Relaxed structures: ZnS

Biaxial strain was applied to ZnS in the (10-10) plane. Positive strain is tensile. The atoms and the rest of the lattice relaxed, so that the only stress is the imposed one.

ZnS (P63mc), -1.6% biaxial strain in the (10-10) plane, relaxed in PBEsol (VASP):
{"group": "Cmc2_1", "cell": {"a": 3.727, "b": 6.653, "c": 30.456}, "sites": [["S", "4a", 0, 0.0087, 0.1249], ["S", "4a", 0, 0.0092, 0.9246], ["S", "4a", 0, 0.3171, 0.5246], ["S", "4a", 0, 0.3358, 0.8247], ["S", "4a", 0, 0.3369, 0.2248], ["Zn", "4a", 0, 0.0078, 0.2004], ["Zn", "4a", 0, 0.0121, 0.0002], ["Zn", "4a", 0, 0.3206, 0.6003], ["Zn", "4a", 0, 0.3351, 0.3003], ["Zn", "4a", 0, 0.3384, 0.9003]]}

ZnS (P63mc), -0.8% biaxial strain in the (10-10) plane, relaxed in PBEsol (VASP):
{"group": "Cmc2_1", "cell": {"a": 3.757, "b": 6.607, "c": 30.704}, "sites": [["S", "4a", 0, 0.0015, 0.125], ["S", "4a", 0, 0.0031, 0.9248], ["S", "4a", 0, 0.3281, 0.5247], ["S", "4a", 0, 0.3331, 0.2249], ["S", "4a", 0, 0.3345, 0.8249], ["Zn", "4a", 0, 0.0017, 0.2002], ["Zn", "4a", 0, 0.0031, 0], ["Zn", "4a", 0, 0.3299, 0.6001], ["Zn", "4a", 0, 0.3342, 0.3002], ["Zn", "4a", 0, 0.3344, 0.9001]]}

ZnS (P63mc), +0.8% biaxial strain in the (10-10) plane, relaxed in PBEsol (VASP):
{"group": "Cmc2_1", "cell": {"a": 3.818, "b": 6.52, "c": 31.199}, "sites": [["S", "4a", 0, 0.0012, 0.8747], ["S", "4a", 0, 0.0027, 0.0749], ["S", "4a", 0, 0.3322, 0.6749], ["S", "4a", 0, 0.3333, 0.2748], ["S", "4a", 0, 0.3381, 0.975], ["Zn", "4a", 0, 0.0018, 0.8001], ["Zn", "4a", 0, 0.0028, 0.0003], ["Zn", "4a", 0, 0.3325, 0.6002], ["Zn", "4a", 0, 0.3326, 0.2001], ["Zn", "4a", 0, 0.3362, 0.9001]]}

ZnS (P63mc), +1.6% biaxial strain in the (10-10) plane, relaxed in PBEsol (VASP):
{"group": "Cmc2_1", "cell": {"a": 3.848, "b": 6.478, "c": 31.446}, "sites": [["S", "4a", 0, 0.0067, 0.6254], ["S", "4a", 0, 0.0075, 0.4252], ["S", "4a", 0, 0.3307, 0.8253], ["S", "4a", 0, 0.3312, 0.2253], ["S", "4a", 0, 0.3466, 0.5252], ["Zn", "4a", 0, 0.0059, 0.6998], ["Zn", "4a", 0, 0.0093, 0.4997], ["Zn", "4a", 0, 0.3297, 0.8997], ["Zn", "4a", 0, 0.3322, 0.2998], ["Zn", "4a", 0, 0.3437, 0.5998]]}

ZnS (P63mc), +1.6% biaxial strain in the (10-10) plane, other dimensions held, relaxed in PBEsol (VASP):
{"group": "Cmc2_1", "cell": {"a": 3.848, "b": 6.56, "c": 31.446}, "sites": [["S", "4a", 0, 0.0041, 0.6252], ["S", "4a", 0, 0.0049, 0.4251], ["S", "4a", 0, 0.3316, 0.8252], ["S", "4a", 0, 0.3321, 0.2252], ["S", "4a", 0, 0.3413, 0.5251], ["Zn", "4a", 0, 0.0034, 0.6999], ["Zn", "4a", 0, 0.0055, 0.4998], ["Zn", "4a", 0, 0.3307, 0.8998], ["Zn", "4a", 0, 0.3328, 0.2999], ["Zn", "4a", 0, 0.3396, 0.5999]]}
